Tetragonal Ba6CN2Te from first principles

This crystal was derived from Sr6CN2Se (P4/mmm; itself made from Sr3NSb by substitution) by replacing Se by Te, then replacing Sr by Ba.

Method
PBEsol: plane-wave DFT (VASP), gave the structure
PET-MAD-S 1.6: machine-learned potential, relaxed for itself

Computing times, on virtual CPUs of a shared server
Method | k-points | One run
PBEsol (VASP) | 7×7×3 | 2.7 min on 4 CPUs
PET-MAD-S 1.6 | n/a | under 1 s on 1 CPU
One run is the wall time to compute the 10-atom cell from scratch, at fixed geometry with those k-points, plus any analysis of its bands, orbitals and charges, which differs between methods.

A machine-learned potential finds that this structure, once disturbed, distorts and gains at least 130 meV per atom. The formation energy's elemental references include diamond-cubic C.

Properties
Method | Formation energy (eV/atom) | Volume per atom (Å³)
PBEsol | −0.204 | 30.66
PET-MAD-S 1.6 | −0.448 | 30.31

It has no band gap in PBEsol.

Stability
At 0 K, PET-MAD-S 1.6 finds it unstable, with imaginary vibration at the zone centre (down to 134i cm⁻¹).

Structure
The crystal is tetragonal (P4/mmm). Its primitive cell in POSCAR format:
Ba6CN2Te
1.0
5.3077 0 0
0 5.3077 0
0 0 10.8819
C N Te Ba
1 2 1 6
Direct
0 0 0
0.5 0.5 0.2555
0.5 0.5 0.7445
0 0 0.5
0.5 0.5 0
0.5 0 0.2193
0 0.5 0.2193
0.5 0.5 0.5
0.5 0 0.7807
0 0.5 0.7807